Relaxed structures: HfSi2

In HfSi2, one Hf atom in 12 was replaced by V or Ta. All runs used one cell of 36 atoms, in which the atoms and the lattice relaxed.

HfSi2 (Fddd), relaxed in PBE (VASP):
{"group": "Fddd", "origin": 2, "cell": {"a": 5.056, "b": 8.619, "c": 8.917}, "sites": [["Hf", "8b", 0.125, 0.125, 0.625], ["Si", "16f", 0.125, 0.2805, 0.125]]}

V substituting for Hf in HfSi2 (Fddd), 1 in 12, relaxed in PBE (VASP):
{"group": "C222", "cell": {"a": 8.87, "b": 15.068, "c": 8.573}, "sites": [["Hf", "2b", 0, 0.5, 0], ["Hf", "4g", 0, 0.166, 0], ["Hf", "4h", 0, 0.3336, 0.5], ["Hf", "4k", 0.25, 0.25, 0.2533], ["Hf", "8l", 0.2493, 0.4166, 0.751], ["Si", "4i", 0, 0, 0.1647], ["Si", "4j", 0, 0.5, 0.3447], ["Si", "4k", 0.25, 0.25, 0.595], ["Si", "4k", 0.25, 0.25, 0.9071], ["Si", "8l", 0.0002, 0.1637, 0.3463], ["Si", "8l", 0.0017, 0.3328, 0.1556], ["Si", "8l", 0.2415, 0.081, 0.4094], ["Si", "8l", 0.2491, 0.4167, 0.0963], ["V", "2d", 0, 0, 0.5]]}

Ta substituting for Hf in HfSi2 (Fddd), 1 in 12, relaxed in PBE (VASP):
{"group": "C222", "cell": {"a": 8.889, "b": 15.118, "c": 8.596}, "sites": [["Hf", "2b", 0, 0.5, 0], ["Hf", "4g", 0, 0.1663, 0], ["Hf", "4h", 0, 0.3334, 0.5], ["Hf", "4k", 0.25, 0.25, 0.2512], ["Hf", "8l", 0.2499, 0.4167, 0.7501], ["Si", "4i", 0, 0, 0.1605], ["Si", "4j", 0, 0.5, 0.3446], ["Si", "4k", 0.25, 0.25, 0.5949], ["Si", "4k", 0.25, 0.25, 0.9062], ["Si", "8l", 0.0003, 0.1654, 0.3452], ["Si", "8l", 0.0009, 0.3331, 0.1548], ["Si", "8l", 0.2465, 0.0829, 0.4055], ["Si", "8l", 0.2494, 0.4167, 0.0953], ["Ta", "2d", 0, 0, 0.5]]}
